Relaxed structures: LiNbS3

In LiNbS3, every Nb atom was replaced by Sb or Ta. Each began in the structure of LiNbS3, and the atoms and the lattice relaxed within its symmetry.

LiSbS3 (R3c), relaxed in r2SCAN:
{"group": "R3c", "cell": {"a": 6.395, "c": 17.113}, "sites": [["Li", "6a", 0, 0, 0.2046], ["S", "18b", 0.0306, 0.3636, 0.2739], ["Sb", "6a", 0, 0, 0.0018]]}

LiTaS3 (R3c), relaxed in r2SCAN:
{"group": "R3c", "cell": {"a": 6.28, "c": 16.823}, "sites": [["Li", "6a", 0, 0, 0.2083], ["S", "18b", 0.0044, 0.3655, 0.2713], ["Ta", "6a", 0, 0, 0.0059]]}
